Relaxed structures: BaPbZr2O6

In BaPbZr2O6, every Pb atom was replaced by Ca, Sr or Sn. Each began in the structure of BaPbZr2O6, and the atoms and the lattice relaxed within its symmetry.

BaCaZr2O6 (Pmm2), unstable to distortion according to a learned potential, relaxed in PBEsol (VASP):
{"group": "Pmm2", "cell": {"a": 4.14, "b": 8.259, "c": 4.212}, "sites": [["Ba", "1a", 0, 0, 0.9488], ["Ca", "1b", 0, 0.5, 0.823], ["O", "1c", 0.5, 0, 0.4776], ["O", "1d", 0.5, 0.5, 0.5317], ["O", "2g", 0, 0.2632, 0.4975], ["O", "2h", 0.5, 0.2486, 0.9726], ["Zr", "2h", 0.5, 0.2533, 0.4492]]}

BaSnZr2O6 (Pmm2), relaxed in PBEsol (VASP):
{"group": "Pmm2", "cell": {"a": 4.159, "b": 8.321, "c": 4.212}, "sites": [["Ba", "1a", 0, 0, 0.9454], ["O", "1c", 0.5, 0, 0.4726], ["O", "1d", 0.5, 0.5, 0.5397], ["O", "2g", 0, 0.2662, 0.5053], ["O", "2h", 0.5, 0.2319, 0.9722], ["Sn", "1b", 0, 0.5, 0.8192], ["Zr", "2h", 0.5, 0.2506, 0.4439]]}
